Relaxed structures: Ti4MnCu3

In Ti4MnCu3, every Cu atom was replaced by Pd, Ag or Au. Each began in the structure of Ti4MnCu3, and the atoms and the lattice relaxed within its symmetry.

Ti4MnCu3 (P4/mmm), spin-polarized, relaxed in PBEsol (VASP):
{"group": "P4/mmm", "cell": {"a": 2.98, "c": 12.314}, "sites": [["Cu", "1d", 0.5, 0.5, 0.5], ["Cu", "2h", 0.5, 0.5, 0.2427], ["Mn", "1c", 0.5, 0.5, 0], ["Ti", "2g", 0, 0, 0.1137], ["Ti", "2g", 0, 0, 0.3711]]}

Ti4MnCu3 (P4/mmm), spin-polarized, relaxed in LDA (our DFT code) (doubtful):
{"group": "P4/mmm", "cell": {"a": 2.933, "c": 12.261}, "sites": [["Cu", "1d", 0.5, 0.5, 0.5], ["Cu", "2h", 0.5, 0.5, 0.2421], ["Mn", "1c", 0.5, 0.5, 0], ["Ti", "2g", 0, 0, 0.1135], ["Ti", "2g", 0, 0, 0.3704]]}

Ti4MnPd3 (P4/mmm), relaxed in PBEsol (VASP):
{"group": "P4/mmm", "cell": {"a": 2.878, "c": 13.992}, "sites": [["Mn", "1c", 0.5, 0.5, 0], ["Pd", "1d", 0.5, 0.5, 0.5], ["Pd", "2h", 0.5, 0.5, 0.2332], ["Ti", "2g", 0, 0, 0.103], ["Ti", "2g", 0, 0, 0.3677]]}

Ti4MnPd3 (P4/mmm), relaxed in LDA (our DFT code):
{"group": "P4/mmm", "cell": {"a": 2.846, "c": 13.887}, "sites": [["Mn", "1c", 0.5, 0.5, 0], ["Pd", "1d", 0.5, 0.5, 0.5], ["Pd", "2h", 0.5, 0.5, 0.2331], ["Ti", "2g", 0, 0, 0.1027], ["Ti", "2g", 0, 0, 0.3677]]}

Ti4MnAg3 (P4/mmm), spin-polarized, relaxed in PBEsol (VASP):
{"group": "P4/mmm", "cell": {"a": 2.897, "c": 14.903}, "sites": [["Ag", "1d", 0.5, 0.5, 0.5], ["Ag", "2h", 0.5, 0.5, 0.2316], ["Mn", "1c", 0.5, 0.5, 0], ["Ti", "2g", 0, 0, 0.0956], ["Ti", "2g", 0, 0, 0.3661]]}

Ti4MnAg3 (P4/mmm), spin-polarized, relaxed in LDA (our DFT code) (doubtful):
{"group": "P4/mmm", "cell": {"a": 2.846, "c": 14.885}, "sites": [["Ag", "1d", 0.5, 0.5, 0.5], ["Ag", "2h", 0.5, 0.5, 0.2319], ["Mn", "1c", 0.5, 0.5, 0], ["Ti", "2g", 0, 0, 0.0952], ["Ti", "2g", 0, 0, 0.3666]]}

Ti4MnAu3 (P4/mmm), spin-polarized, relaxed in LDA (our DFT code) (doubtful):
{"group": "P4/mmm", "cell": {"a": 2.918, "c": 14.138}, "sites": [["Au", "1d", 0.5, 0.5, 0.5], ["Au", "2h", 0.5, 0.5, 0.2311], ["Mn", "1c", 0.5, 0.5, 0], ["Ti", "2g", 0, 0, 0.099], ["Ti", "2g", 0, 0, 0.3669]]}

Ti4MnAu3 (P4/mmm), held on the lattice of Ti4MnCu3, spin-polarized, relaxed in r2SCAN (our DFT code):
{"group": "P4/mmm", "cell": {"a": 3.021, "c": 12.29}, "sites": [["Au", "1d", 0.5, 0.5, 0.5], ["Au", "2h", 0.5, 0.5, 0.2341], ["Mn", "1c", 0.5, 0.5, 0], ["Ti", "2g", 0, 0, 0.1059], ["Ti", "2g", 0, 0, 0.3673]]}

Ti4MnAu3 (P4/mmm), held on the lattice of Ti4MnCu3, spin-polarized, relaxed in PBEsol (VASP):
{"group": "P4/mmm", "cell": {"a": 2.98, "c": 12.314}, "sites": [["Au", "1d", 0.5, 0.5, 0.5], ["Au", "2h", 0.5, 0.5, 0.2348], ["Mn", "1c", 0.5, 0.5, 0], ["Ti", "2g", 0, 0, 0.1052], ["Ti", "2g", 0, 0, 0.3677]]}

Ti4MnAu3 (P4/mmm), held on the lattice of Ti4MnCu3, spin-polarized, relaxed in LDA (our DFT code):
{"group": "P4/mmm", "cell": {"a": 2.933, "c": 12.261}, "sites": [["Au", "1d", 0.5, 0.5, 0.5], ["Au", "2h", 0.5, 0.5, 0.2339], ["Mn", "1c", 0.5, 0.5, 0], ["Ti", "2g", 0, 0, 0.1041], ["Ti", "2g", 0, 0, 0.3673]]}
